Crystal record: La4Mn3FeSi4 (I-42m)

La4Mn3FeSi4 was modelled from LaFeSi (P4/nmm) by replacing 75% of the Fe by Mn in an ordered pattern.

The geometry is from PBEsol (420 eV cutoff) under symmetry constraints. Values from the machine-learned potential PET-OMat-S follow a separate relaxation.

Computing times, on virtual CPUs of a shared Intel Xeon (Granite Rapids) server
Method | k-points | One run
PBEsol | 5×5×5 | 2 min on 4 CPUs
PET-OMat-S | n/a | under 1 s on 1 CPU
One run is the wall time to compute the 12-atom cell from scratch, at fixed geometry with those k-points, plus any analysis of its bands, orbitals and charges, which differs between methods.

The density of states is a broadened average over interpolated bands, and can be 20% or more from the value at the Fermi level itself. The formation energy's elemental references include antiferromagnetic fcc Mn. The spins were started parallel, and another order may lie lower.

Property | PBEsol | PET-OMat-S
Formation energy (eV/atom) | −0.533 | −0.524
Spin moment per atom (μB) | 0.42 | n/a
Volume per atom (Å³) | 19.58 | 20.77
Bulk modulus (GPa) | n/a | 26
Density of states within 0.4 eV of E_F (states/eV per atom) | 0.97 | n/a

It has no band gap in PBEsol, and the states at the Fermi level are mainly Mn d and La d. r2SCAN in a DFT program has no result, as it didn't converge within the allowed steps.

At 0 K, PET-OMat-S finds no imaginary vibration in a supercell of 48 atoms. Its PBEsol energy of mixing from LaFeSi and LaMnSi in the P4/nmm structure is +7 meV/atom.

The crystal is tetragonal (I-42m). Its primitive cell in extended XYZ format, in Å:
12
Lattice="0 -4.0677 4.0677 0 -4.0677 -4.0677 7.1 4.0677 0" pbc="T T T"
Si 1.194 -6.102 -0.038
Si 1.194 -2.034 0.038
Si 5.906 0.038 2.034
Si 5.906 -0.038 -2.034
Mn 0 0 0
Mn 0 -4.068 0
Mn 0 -2.034 -2.034
Fe 0 -2.034 2.034
La 4.852 2.034 -0.015
La 4.852 -2.034 0.015
La 2.248 -4.053 -2.034
La 2.248 -4.083 2.034